Relaxed structures: LaYSc2O6

In LaYSc2O6, every Y atom was replaced by Al or Bi. Each began in the structure of LaYSc2O6, and the atoms and the lattice relaxed within its symmetry.

LaBiSc2O6 (P3m1), held on the lattice of LaYSc2O6, relaxed in PBE (Quantum ESPRESSO):
{"group": "P3m1", "cell": {"a": 3.628, "c": 11.727}, "sites": [["Bi", "1b", "1/3", "2/3", 0.6076], ["La", "1b", "1/3", "2/3", 0.1094], ["O", "1a", 0, 0, 0.493], ["O", "1a", 0, 0, 0.9962], ["O", "1b", "1/3", "2/3", 0.3401], ["O", "1b", "1/3", "2/3", 0.8412], ["O", "1c", "2/3", "1/3", 0.1924], ["O", "1c", "2/3", "1/3", 0.6912], ["Sc", "1c", "2/3", "1/3", 0.3644], ["Sc", "1c", "2/3", "1/3", 0.8645]]}
